Relaxed structures: TlAlF4

In TlAlF4, one Al atom in 4 was replaced by Si, Zn or Ge. All runs used one cell of 24 atoms, in which the atoms and the lattice relaxed.

TlAlF4 (I4/mcm), relaxed in PBE (VASP):
{"group": "I4/mcm", "cell": {"a": 5.189, "c": 12.992}, "sites": [["Al", "4c", 0, 0, 0], ["F", "8f", 0, 0, 0.1382], ["F", "8h", 0.2137, 0.2863, 0.5], ["Tl", "4b", 0, 0.5, 0.25]]}

TlAlF4 (started in I4/mcm), relaxed in RPBE (SIESTA):
{"group": "Fmmm", "cell": {"a": 7.516, "b": 7.518, "c": 13.195}, "sites": [["Al", "8e", 0.25, 0.25, 0], ["F", "8g", 0.2331, 0, 0], ["F", "8h", 0, 0.2331, 0.5], ["F", "16j", 0.25, 0.25, 0.1376], ["Tl", "8i", 0, 0, 0.2496]]}

Si substituting for Al in TlAlF4 (I4/mcm), 1 in 4, spin-polarized, relaxed in PBE (VASP):
{"group": "C2/m", "cell": {"a": 7.206, "b": 14.607, "c": 7.296, "beta": 90.12}, "sites": [["Al", "2b", 0, 0.5, 0], ["Al", "2c", 0, 0, 0.5], ["Al", "2d", 0, 0.5, 0.5], ["F", "4g", 0, 0.1143, 0], ["F", "4g", 0, 0.3788, 0], ["F", "4h", 0, 0.121, 0.5], ["F", "4h", 0, 0.3772, 0.5], ["F", "4i", 0.0369, 0.5, 0.2479], ["F", "4i", 0.0419, 0, 0.7645], ["F", "4i", 0.2374, 0, 0.0419], ["F", "4i", 0.2482, 0, 0.4614], ["Si", "2a", 0, 0, 0], ["Tl", "8j", 0.1385, 0.2558, 0.7433]]}

Si substituting for Al in TlAlF4 (I4/mcm), 1 in 4, spin-polarized, relaxed in RPBE (SIESTA):
{"group": "C2/m", "cell": {"a": 7.368, "b": 14.688, "c": 7.445, "beta": 90.16}, "sites": [["Al", "2b", 0, 0.5, 0], ["Al", "2c", 0, 0, 0.5], ["Al", "2d", 0, 0.5, 0.5], ["F", "4g", 0, 0.1151, 0], ["F", "4g", 0, 0.3783, 0], ["F", "4h", 0, 0.1215, 0.5], ["F", "4h", 0, 0.3768, 0.5], ["F", "4i", 0.0284, 0.5, 0.2476], ["F", "4i", 0.0341, 0, 0.7654], ["F", "4i", 0.2364, 0, 0.0344], ["F", "4i", 0.2479, 0, 0.4701], ["Si", "2a", 0, 0, 0], ["Tl", "8j", 0.1632, 0.2562, 0.7434]]}

Zn substituting for Al in TlAlF4 (I4/mcm), 1 in 4, spin-polarized, relaxed in PBE (VASP):
{"group": "C2/m", "cell": {"a": 7.446, "b": 13.062, "c": 7.411, "beta": 90.26}, "sites": [["Al", "2b", 0, 0.5, 0], ["Al", "2c", 0, 0, 0.5], ["Al", "2d", 0, 0.5, 0.5], ["F", "4g", 0, 0.1583, 0], ["F", "4g", 0, 0.3603, 0], ["F", "4h", 0, 0.1411, 0.5], ["F", "4h", 0, 0.3606, 0.5], ["F", "4i", 0.0423, 0.5, 0.2535], ["F", "4i", 0.0506, 0, 0.7338], ["F", "4i", 0.2338, 0.5, 0.9532], ["F", "4i", 0.2476, 0.5, 0.544], ["Tl", "8j", 0.1716, 0.2472, 0.7539], ["Zn", "2a", 0, 0, 0]]}

Zn substituting for Al in TlAlF4 (I4/mcm), 1 in 4, spin-polarized, relaxed in RPBE (SIESTA):
{"group": "C2/m", "cell": {"a": 7.615, "b": 13.289, "c": 7.571, "beta": 90.27}, "sites": [["Al", "2b", 0, 0.5, 0], ["Al", "2c", 0, 0, 0.5], ["Al", "2d", 0, 0.5, 0.5], ["F", "4g", 0, 0.1576, 0], ["F", "4g", 0, 0.361, 0], ["F", "4h", 0, 0.1405, 0.5], ["F", "4h", 0, 0.3614, 0.5], ["F", "4i", 0.0359, 0.5, 0.2538], ["F", "4i", 0.0453, 0, 0.7329], ["F", "4i", 0.233, 0.5, 0.9594], ["F", "4i", 0.2473, 0.5, 0.5382], ["Tl", "8j", 0.1757, 0.2473, 0.7539], ["Zn", "2a", 0, 0, 0]]}

Ge substituting for Al in TlAlF4 (I4/mcm), 1 in 4, spin-polarized, relaxed in PBE (VASP):
{"group": "C2/m", "cell": {"a": 7.511, "b": 13.161, "c": 7.483, "beta": 90.07}, "sites": [["Al", "2b", 0, 0.5, 0], ["Al", "2c", 0, 0, 0.5], ["Al", "2d", 0, 0.5, 0.5], ["F", "4g", 0, 0.149, 0], ["F", "4g", 0, 0.3638, 0], ["F", "4h", 0, 0.1367, 0.5], ["F", "4h", 0, 0.364, 0.5], ["F", "4i", 0.0421, 0.5, 0.7488], ["F", "4i", 0.0538, 0, 0.263], ["F", "4i", 0.237, 0.5, 0.054], ["F", "4i", 0.2487, 0.5, 0.4557], ["Ge", "2a", 0, 0, 0], ["Tl", "8j", 0.2032, 0.2606, 0.254]]}

Ge substituting for Al in TlAlF4 (I4/mcm), 1 in 4, spin-polarized, relaxed in RPBE (SIESTA):
{"group": "C2/m", "cell": {"a": 7.694, "b": 13.39, "c": 7.663, "beta": 90.3}, "sites": [["Al", "2b", 0, 0.5, 0], ["Al", "2c", 0, 0, 0.5], ["Al", "2d", 0, 0.5, 0.5], ["F", "4g", 0, 0.1491, 0], ["F", "4g", 0, 0.3648, 0], ["F", "4h", 0, 0.1356, 0.5], ["F", "4h", 0, 0.3649, 0.5], ["F", "4i", 0.0368, 0.5, 0.7489], ["F", "4i", 0.0495, 0, 0.2642], ["F", "4i", 0.2355, 0.5, 0.0524], ["F", "4i", 0.2479, 0.5, 0.4598], ["Ge", "2a", 0, 0, 0], ["Tl", "8j", 0.2133, 0.2701, 0.2536]]}
